Crystal record: NdCu2GeP (I4mm)

This crystal was modelled from YRu2GeP (I4mm) by replacing Ru by Cu, then replacing Y by Nd.

How was it computed?
Structure relaxed by PBEsol in our DFT code. Also run on that structure: the hybrid HSE06 (our DFT code) and PBEsol+U+SOC (VASP; U = 6 eV on Nd f). Relaxed separately: the machine-learned potential PET-OMat-S.

Computing times, on virtual CPUs of a shared AMD EPYC server
Method | k-points | One run
PBEsol (our DFT code) | 10×10×10 | 1.7 min on 2 CPUs
PBEsol+U+SOC (VASP) | 10×10×10 | not given
r2SCAN (VASP) | 10×10×10 | not given
MS-B86bl (VASP) | 10×10×10 | not given
HSE06 (our DFT code) | 8×8×8 | 3.9 min on 8 CPUs
HSEsol (our DFT code) | 8×8×8 | 6.2 min on 8 CPUs
PET-OMat-S | n/a | under 1 s on 1 CPU
One run is the wall time to compute the 5-atom cell from scratch, at fixed geometry with those k-points, plus any analysis of its bands, orbitals and charges, which differs between methods.

The formation energy's elemental references include orthorhombic P. PBEsol: Without U the 4f levels lie too near the Fermi level. HSE06: An open 4f shell can settle in one of several states, which need not be the lowest. PBEsol+U+SOC: An open 4f shell can settle in one of several states; the spins' axis needn't be the easy one; the orbital moments and any gap depend on which of an open shell's states the run finds, which needn't be the lowest. HSE06 tends to make a metal's bands too wide and its moments too large, so a GGA is often nearer to measurement. The density of states is a broadened average over interpolated bands, and can be 20% or more from the value at the Fermi level itself. The spins were started parallel, and another order may lie lower.

Where are the atoms?
Tetragonal, I4mm (No. 107), with a = 4.005 Å, c = 9.998 Å
P 2a (0, 0, 0.379)
Ge 2a (0, 0, 0.620)
Nd 2a (0, 0, 0.998)
Cu 4b (0, 1/2, 0.255)

What does the calculation predict?
Formation energy (eV/atom): PBEsol gives −0.660, PET-OMat-S gives −0.604
Spin moment per atom (μB): PBEsol gives 0.69, HSE06 gives 0.62, PBEsol+U+SOC gives 0.64
Volume per atom (Å³): PBEsol gives 16.03, PET-OMat-S gives 16.85
Density of states at E_F (states/eV per atom): PBEsol gives 1.27, HSE06 gives 0.30, PBEsol+U+SOC gives 0.42

It has no band gap in PBEsol, and the states at the Fermi level are mainly Nd f. It has none in HSE06 or HSEsol either.

What is known of its stability?
At 0 K, PET-OMat-S finds a vibration that is very soft or unstable.